Relaxed structures: SrCaCu2As2

In SrCaCu2As2, one As atom in 8 was replaced by Si or Te. All runs used one cell of 24 atoms, in which the atoms and the lattice relaxed.

Si substituting for As in SrCaCu2As2 (P-3m1), 1 in 8, relaxed in r2SCAN:
{"group": "P3m1", "cell": {"a": 8.361, "c": 8.359}, "sites": [["As", "1b", "1/3", "2/3", 0.7384], ["As", "3d", 0.3346, 0.1673, 0.7395], ["As", "3d", 0.5007, 0.0014, 0.2619], ["Ca", "1c", "2/3", "1/3", 0.4994], ["Ca", "3d", 0.1657, 0.3315, 0.5004], ["Cu", "1a", 0, 0, 0.7325], ["Cu", "1b", "1/3", "2/3", 0.2651], ["Cu", "3d", 0.3235, 0.1617, 0.2644], ["Cu", "3d", 0.5001, 0.0003, 0.7346], ["Si", "1a", 0, 0, 0.2625], ["Sr", "1c", "2/3", "1/3", 0.0015], ["Sr", "3d", 0.1659, 0.3318, 0.9994]]}

Si substituting for As in SrCaCu2As2 (P-3m1), 1 in 8, relaxed in PBEsol:
{"group": "P3m1", "cell": {"a": 8.3, "c": 8.242}, "sites": [["As", "1b", "1/3", "2/3", 0.2613], ["As", "3d", 0.3345, 0.1673, 0.2605], ["As", "3d", 0.5007, 0.0013, 0.7379], ["Ca", "1c", "2/3", "1/3", 0.5006], ["Ca", "3d", 0.166, 0.332, 0.4996], ["Cu", "1a", 0, 0, 0.2692], ["Cu", "1b", "1/3", "2/3", 0.7349], ["Cu", "3d", 0.3246, 0.1623, 0.7352], ["Cu", "3d", 0.5001, 0.0003, 0.266], ["Si", "1a", 0, 0, 0.7364], ["Sr", "1c", "2/3", "1/3", 0.9985], ["Sr", "3d", 0.1657, 0.3315, 0.0005]]}

Si substituting for As in SrCaCu2As2 (P-3m1), 1 in 8, relaxed in r2SCAN+D3(BJ)-ATM:
{"group": "P3m1", "cell": {"a": 8.33, "c": 8.282}, "sites": [["As", "1b", "1/3", "2/3", 0.2618], ["As", "3d", 0.3346, 0.1673, 0.2607], ["As", "3d", 0.5007, 0.0013, 0.7378], ["Ca", "1c", "2/3", "1/3", 0.5004], ["Ca", "3d", 0.1659, 0.3317, 0.4994], ["Cu", "1a", 0, 0, 0.2685], ["Cu", "1b", "1/3", "2/3", 0.7346], ["Cu", "3d", 0.3238, 0.1619, 0.7352], ["Cu", "3d", 0.5001, 0.0003, 0.2658], ["Si", "1a", 0, 0, 0.737], ["Sr", "1c", "2/3", "1/3", 0.9987], ["Sr", "3d", 0.1659, 0.3317, 0.0007]]}

Te substituting for As in SrCaCu2As2 (P-3m1), 1 in 8, relaxed in r2SCAN:
{"group": "P3m1", "cell": {"a": 8.421, "c": 8.424}, "sites": [["As", "1a", 0, 0, 0.2612], ["As", "3d", 0.1648, 0.3297, 0.7389], ["As", "3d", 0.5006, 0.0013, 0.2629], ["Ca", "1b", "1/3", "2/3", 0.4945], ["Ca", "3d", 0.3232, 0.1616, 0.4929], ["Cu", "1a", 0, 0, 0.7389], ["Cu", "1c", "2/3", "1/3", 0.2632], ["Cu", "3d", 0.0216, 0.5108, 0.737], ["Cu", "3d", 0.1676, 0.3352, 0.262], ["Sr", "1b", "1/3", "2/3", 0.0046], ["Sr", "3d", 0.327, 0.1635, 0.0064], ["Te", "1c", "2/3", "1/3", 0.7375]]}

Te substituting for As in SrCaCu2As2 (P-3m1), 1 in 8, relaxed in PBEsol:
{"group": "P3m1", "cell": {"a": 8.36, "c": 8.299}, "sites": [["As", "1b", "1/3", "2/3", 0.2611], ["As", "3d", 0.0037, 0.5018, 0.7389], ["As", "3d", 0.332, 0.166, 0.2627], ["Ca", "1c", "2/3", "1/3", 0.4947], ["Ca", "3d", 0.1716, 0.3431, 0.4932], ["Cu", "1a", 0, 0, 0.2636], ["Cu", "1b", "1/3", "2/3", 0.7384], ["Cu", "3d", 0.3537, 0.1769, 0.7367], ["Cu", "3d", 0.5008, 0.0017, 0.2623], ["Sr", "1c", "2/3", "1/3", 0.0044], ["Sr", "3d", 0.1698, 0.3396, 0.0062], ["Te", "1a", 0, 0, 0.7375]]}

Te substituting for As in SrCaCu2As2 (P-3m1), 1 in 8, relaxed in r2SCAN+D3(BJ)-ATM:
{"group": "P3m1", "cell": {"a": 8.389, "c": 8.342}, "sites": [["As", "1b", "1/3", "2/3", 0.2615], ["As", "3d", 0.0036, 0.5018, 0.7386], ["As", "3d", 0.332, 0.166, 0.2633], ["Ca", "1c", "2/3", "1/3", 0.4946], ["Ca", "3d", 0.1717, 0.3434, 0.493], ["Cu", "1a", 0, 0, 0.2632], ["Cu", "1b", "1/3", "2/3", 0.7388], ["Cu", "3d", 0.3543, 0.1772, 0.7368], ["Cu", "3d", 0.5009, 0.0019, 0.2621], ["Sr", "1c", "2/3", "1/3", 0.0045], ["Sr", "3d", 0.1698, 0.3396, 0.0062], ["Te", "1a", 0, 0, 0.7372]]}
